Magnetic moments of CaMnCO4 (Ccc2)

The starting structure is that of CaAlBO4 (Ccc2), with Al replaced by Mn, and B replaced by C.

VASP relaxed the atoms and the lattice in PBE+U, with PBE PAW potentials (C, O, Ca_pv, Mn_pv), a 520 eV cutoff, Gaussian smearing of 0.05 eV, U = 3.9 eV on Mn d and 3×3×4 k-points along the computed cell's own vectors. r2SCAN was run once at that geometry, with no U, from the same starting spins. The spins are collinear and spin–orbit coupling is left out, so no moment has an orbital part. An atom's moment is the part within a sphere round it, so the atoms' moments needn't add up to the cell's. In a test, such moments on V to Ni lay typically 0.2 to 0.4 μB from measured ordered moments. In a test, a search of spin orders like the one below ended with antiparallel spins for three in four known antiferromagnets, and with parallel ones for seven in eight ferromagnets.

Computing times, on virtual CPUs of a shared Intel Xeon server
Method | k-points | Work | Runs | Total CPU time
PBE+U (VASP) | 3×3×4 | 1 cell of 28 atoms, relaxed | 8 | 3.6 h
r2SCAN (VASP) | 3×3×4 | 1 cell of 28 atoms, fixed geometry | 1 | 61 min
A total includes any relaxation, mostly from another method's geometry, and further runs for band edges, spin states, other properties or references, whose cells and meshes can differ.

The PBE+U formation energy is against the pure elements, each relaxed by the same method but with no U on Mn. It includes the fitted corrections of Wang et al. (2021) that the Materials Project uses: −0.687 eV for each O and −1.668 eV for each Mn. In a test on known compounds, such values lay typically 0.05 eV per atom from measured enthalpies, and over 0.18 in one case of ten. It doesn't show whether the crystal is stable against other compounds.

The crystal is orthorhombic (Ccc2). Its 28-atom cell in POSCAR format:
CaMnCO4
1.0
4.3603 -7.9099 0
4.3603 7.9099 0
0 0 6.0919
C O Ca Mn
4 16 4 4
Direct
0.8469 0.6526 0.5257
0.3474 0.1531 0.0257
0.6526 0.8469 0.0257
0.1531 0.3474 0.5257
0.5532 0.7891 0.198
0.1686 0.7184 0.0048
0.5899 0.8222 0.8283
0.4101 0.1778 0.8283
0.8222 0.5899 0.3283
0.1778 0.4101 0.3283
0.2816 0.8314 0.5048
0.069 0.1778 0.5572
0.7891 0.5532 0.698
0.8314 0.2816 0.0048
0.931 0.8222 0.5572
0.7184 0.1686 0.5048
0.1778 0.069 0.0572
0.4468 0.2109 0.198
0.2109 0.4468 0.698
0.8222 0.931 0.0572
0.0426 0.2418 0.9899
0.2418 0.0426 0.4899
0.9574 0.7582 0.9899
0.7582 0.9574 0.4899
0.7224 0.3121 0.2624
0.2776 0.6879 0.2624
0.3121 0.7224 0.7624
0.6879 0.2776 0.7624

Spin moments in μB, in the same order of atoms:
PBE+U: 0.00 0.00 0.00 0.00 −0.01 0.00 0.01 −0.01 0.01 −0.01 0.00 0.00 −0.01 0.00 0.00 0.00 0.00 0.01 0.01 0.00 0.00 0.00 0.00 0.00 4.49 −4.49 4.49 −4.49
r2SCAN: 0.00 0.00 0.00 0.00 −0.02 0.00 0.02 −0.02 0.02 −0.02 0.00 0.00 −0.02 0.00 0.00 0.00 0.00 0.02 0.02 0.00 0.00 0.00 0.00 0.00 4.35 −4.35 4.35 −4.35

Net spin moment of the 28-atom cell: PBE+U gives 0.00 μB, r2SCAN gives 0.00 μB
Formation energy: PBE+U gives −2.370 eV/atom
Volume: PBE+U gives 15.01 Å³ per atom

In PBE+U the state given has antiparallel spins that cancel, and a gap at the computed k-points. Its spins started with sizes of 5 μB on Mn. The crystal was first relaxed from a start with parallel spins, and two other patterns of signs were then tried at that geometry. The lower lay 105 meV per atom of Mn below the first state, so it was relaxed in its turn and is the one given. The first had parallel spins, with a net moment of 20.00 μB for this cell. An order that wasn't tried may lie lower. The relaxation kept the symmetry of the atoms and their starting spins. Any distortions of under 0.02 Å were then averaged out.